Relaxed structures: TiNbNi2Zn2

Hydrostatic pressure was applied to TiNbNi2Zn2. The atoms and the lattice relaxed at each pressure.

TiNbNi2Zn2 (P-3m1), relaxed in rVV10 (VASP):
{"group": "P-3m1", "cell": {"a": 4.314, "c": 5.216}, "sites": [["Nb", "1b", 0, 0, 0.5], ["Ni", "2d", "1/3", "2/3", 0.2527], ["Ti", "1a", 0, 0, 0], ["Zn", "2d", "1/3", "2/3", 0.7579]]}

TiNbNi2Zn2 (P-3m1), relaxed in GAM (VASP):
{"group": "P-3m1", "cell": {"a": 4.318, "c": 5.188}, "sites": [["Nb", "1b", 0, 0, 0.5], ["Ni", "2d", "1/3", "2/3", 0.259], ["Ti", "1a", 0, 0, 0], ["Zn", "2d", "1/3", "2/3", 0.7609]]}

TiNbNi2Zn2 (P-3m1), relaxed in r2SCAN+SOC (our DFT code):
{"group": "P-3m1", "cell": {"a": 4.254, "c": 5.114}, "sites": [["Nb", "1b", 0, 0, 0.5], ["Ni", "2d", "1/3", "2/3", 0.254], ["Ti", "1a", 0, 0, 0], ["Zn", "2d", "1/3", "2/3", 0.7579]]}

TiNbNi2Zn2 (P-3m1), relaxed in LDA (SIESTA):
{"group": "P-3m1", "cell": {"a": 4.188, "c": 5.009}, "sites": [["Nb", "1b", 0, 0, 0.5], ["Ni", "2d", "1/3", "2/3", 0.2551], ["Ti", "1a", 0, 0, 0], ["Zn", "2d", "1/3", "2/3", 0.7584]]}

TiNbNi2Zn2 (P-3m1), at 5 GPa, relaxed in r2SCAN (our DFT code):
{"group": "P-3m1", "cell": {"a": 4.216, "c": 5.062}, "sites": [["Nb", "1b", 0, 0, 0.5], ["Ni", "2d", "1/3", "2/3", 0.2536], ["Ti", "1a", 0, 0, 0], ["Zn", "2d", "1/3", "2/3", 0.7583]]}

TiNbNi2Zn2 (P-3m1), at 5 GPa, relaxed in PBEsol (our DFT code):
{"group": "P-3m1", "cell": {"a": 4.195, "c": 5.033}, "sites": [["Nb", "1b", 0, 0, 0.5], ["Ni", "2d", "1/3", "2/3", 0.2536], ["Ti", "1a", 0, 0, 0], ["Zn", "2d", "1/3", "2/3", 0.7579]]}

TiNbNi2Zn2 (P-3m1), at 5 GPa, relaxed in rVV10 (VASP):
{"group": "P-3m1", "cell": {"a": 4.272, "c": 5.156}, "sites": [["Nb", "1b", 0, 0, 0.5], ["Ni", "2d", "1/3", "2/3", 0.2525], ["Ti", "1a", 0, 0, 0], ["Zn", "2d", "1/3", "2/3", 0.7585]]}

TiNbNi2Zn2 (P-3m1), at 5 GPa, relaxed in r2SCAN+SOC (our DFT code):
{"group": "P-3m1", "cell": {"a": 4.216, "c": 5.062}, "sites": [["Nb", "1b", 0, 0, 0.5], ["Ni", "2d", "1/3", "2/3", 0.2536], ["Ti", "1a", 0, 0, 0], ["Zn", "2d", "1/3", "2/3", 0.7583]]}

TiNbNi2Zn2 (P-3m1), at 5 GPa, relaxed in HSE06 (our DFT code):
{"group": "P-3m1", "cell": {"a": 4.245, "c": 5.027}, "sites": [["Nb", "1b", 0, 0, 0.5], ["Ni", "2d", "1/3", "2/3", 0.2549], ["Ti", "1a", 0, 0, 0], ["Zn", "2d", "1/3", "2/3", 0.7578]]}

TiNbNi2Zn2 (P-3m1), at 5 GPa, relaxed in LDA (SIESTA):
{"group": "P-3m1", "cell": {"a": 4.152, "c": 4.966}, "sites": [["Nb", "1b", 0, 0, 0.5], ["Ni", "2d", "1/3", "2/3", 0.2557], ["Ti", "1a", 0, 0, 0], ["Zn", "2d", "1/3", "2/3", 0.7605]]}

TiNbNi2Zn2 (P-3m1), at 10 GPa, relaxed in r2SCAN (our DFT code):
{"group": "P-3m1", "cell": {"a": 4.183, "c": 5.015}, "sites": [["Nb", "1b", 0, 0, 0.5], ["Ni", "2d", "1/3", "2/3", 0.2533], ["Ti", "1a", 0, 0, 0], ["Zn", "2d", "1/3", "2/3", 0.7585]]}

TiNbNi2Zn2 (P-3m1), at 10 GPa, relaxed in PBEsol (our DFT code):
{"group": "P-3m1", "cell": {"a": 4.161, "c": 4.989}, "sites": [["Nb", "1b", 0, 0, 0.5], ["Ni", "2d", "1/3", "2/3", 0.2533], ["Ti", "1a", 0, 0, 0], ["Zn", "2d", "1/3", "2/3", 0.7582]]}

TiNbNi2Zn2 (P-3m1), at 10 GPa, relaxed in rVV10 (VASP):
{"group": "P-3m1", "cell": {"a": 4.234, "c": 5.106}, "sites": [["Nb", "1b", 0, 0, 0.5], ["Ni", "2d", "1/3", "2/3", 0.2522], ["Ti", "1a", 0, 0, 0], ["Zn", "2d", "1/3", "2/3", 0.7588]]}

TiNbNi2Zn2 (P-3m1), at 10 GPa, relaxed in r2SCAN+SOC (our DFT code):
{"group": "P-3m1", "cell": {"a": 4.182, "c": 5.016}, "sites": [["Nb", "1b", 0, 0, 0.5], ["Ni", "2d", "1/3", "2/3", 0.2534], ["Ti", "1a", 0, 0, 0], ["Zn", "2d", "1/3", "2/3", 0.7586]]}

TiNbNi2Zn2 (P-3m1), at 10 GPa, relaxed in HSE06 (our DFT code):
{"group": "P-3m1", "cell": {"a": 4.208, "c": 4.985}, "sites": [["Nb", "1b", 0, 0, 0.5], ["Ni", "2d", "1/3", "2/3", 0.2544], ["Ti", "1a", 0, 0, 0], ["Zn", "2d", "1/3", "2/3", 0.7581]]}

TiNbNi2Zn2 (P-3m1), at 10 GPa, relaxed in LDA (SIESTA):
{"group": "P-3m1", "cell": {"a": 4.121, "c": 4.93}, "sites": [["Nb", "1b", 0, 0, 0.5], ["Ni", "2d", "1/3", "2/3", 0.2551], ["Ti", "1a", 0, 0, 0], ["Zn", "2d", "1/3", "2/3", 0.7608]]}

TiNbNi2Zn2 (P-3m1), at 20 GPa, relaxed in r2SCAN (our DFT code):
{"group": "P-3m1", "cell": {"a": 4.125, "c": 4.937}, "sites": [["Nb", "1b", 0, 0, 0.5], ["Ni", "2d", "1/3", "2/3", 0.2529], ["Ti", "1a", 0, 0, 0], ["Zn", "2d", "1/3", "2/3", 0.759]]}

TiNbNi2Zn2 (P-3m1), at 20 GPa, relaxed in PBEsol (our DFT code):
{"group": "P-3m1", "cell": {"a": 4.105, "c": 4.912}, "sites": [["Nb", "1b", 0, 0, 0.5], ["Ni", "2d", "1/3", "2/3", 0.2529], ["Ti", "1a", 0, 0, 0], ["Zn", "2d", "1/3", "2/3", 0.7587]]}

TiNbNi2Zn2 (P-3m1), at 20 GPa, relaxed in rVV10 (VASP):
{"group": "P-3m1", "cell": {"a": 4.171, "c": 5.021}, "sites": [["Nb", "1b", 0, 0, 0.5], ["Ni", "2d", "1/3", "2/3", 0.2517], ["Ti", "1a", 0, 0, 0], ["Zn", "2d", "1/3", "2/3", 0.7592]]}

TiNbNi2Zn2 (P-3m1), at 20 GPa, relaxed in GAM (VASP):
{"group": "P-3m1", "cell": {"a": 4.158, "c": 4.981}, "sites": [["Nb", "1b", 0, 0, 0.5], ["Ni", "2d", "1/3", "2/3", 0.2568], ["Ti", "1a", 0, 0, 0], ["Zn", "2d", "1/3", "2/3", 0.7615]]}

TiNbNi2Zn2 (P-3m1), at 20 GPa, relaxed in r2SCAN+SOC (our DFT code):
{"group": "P-3m1", "cell": {"a": 4.125, "c": 4.937}, "sites": [["Nb", "1b", 0, 0, 0.5], ["Ni", "2d", "1/3", "2/3", 0.2529], ["Ti", "1a", 0, 0, 0], ["Zn", "2d", "1/3", "2/3", 0.759]]}

TiNbNi2Zn2 (P-3m1), at 20 GPa, relaxed in HSE06 (our DFT code):
{"group": "P-3m1", "cell": {"a": 4.144, "c": 4.915}, "sites": [["Nb", "1b", 0, 0, 0.5], ["Ni", "2d", "1/3", "2/3", 0.2537], ["Ti", "1a", 0, 0, 0], ["Zn", "2d", "1/3", "2/3", 0.7585]]}

TiNbNi2Zn2 (P-3m1), at 20 GPa, relaxed in LDA (SIESTA):
{"group": "P-3m1", "cell": {"a": 4.075, "c": 4.856}, "sites": [["Nb", "1b", 0, 0, 0.5], ["Ni", "2d", "1/3", "2/3", 0.2546], ["Ti", "1a", 0, 0, 0], ["Zn", "2d", "1/3", "2/3", 0.7612]]}
